Relaxed structures: SnGe

The crystal structure of SnGe was changed from Cm to wurtzite, zinc blende or NiAs type. The composition was held, and the atoms and the lattice relaxed within each structure's symmetry.

SnGe (Cm), relaxed in r2SCAN (VASP):
{"group": "Cm", "cell": {"a": 22.625, "b": 4.34, "c": 7.502, "beta": 109.27}, "sites": [["Ge", "2a", 0.2147, 0.5, 0.0344], ["Ge", "2a", 0.2564, 0.5, 0.7681], ["Ge", "2a", 0.3729, 0.5, 0.8778], ["Ge", "2a", 0.3787, 0, 0.3762], ["Ge", "2a", 0.4079, 0.5, 0.5787], ["Ge", "2a", 0.4106, 0, 0.0738], ["Sn", "2a", 0.0318, 0, 0.7055], ["Sn", "2a", 0.0349, 0.5, 0.1941], ["Sn", "2a", 0.0826, 0, 0.4201], ["Sn", "2a", 0.0904, 0.5, 0.917], ["Sn", "2a", 0.2142, 0, 0.5611], ["Sn", "2a", 0.2549, 0, 0.2431]]}

SnGe (Cm), relaxed in PBE (VASP):
{"group": "Cm", "cell": {"a": 22.971, "b": 4.391, "c": 7.606, "beta": 109.16}, "sites": [["Ge", "2a", 0.0897, 0.5, 0.9266], ["Ge", "2a", 0.0923, 0, 0.4217], ["Ge", "2a", 0.1213, 0.5, 0.6239], ["Ge", "2a", 0.1271, 0, 0.1225], ["Ge", "2a", 0.2435, 0, 0.2318], ["Ge", "2a", 0.2852, 0, 0.9651], ["Sn", "2a", 0.2449, 0.5, 0.7561], ["Sn", "2a", 0.2858, 0.5, 0.4389], ["Sn", "2a", 0.4093, 0, 0.0824], ["Sn", "2a", 0.4171, 0.5, 0.5793], ["Sn", "2a", 0.4655, 0, 0.8067], ["Sn", "2a", 0.4685, 0.5, 0.2949]]}
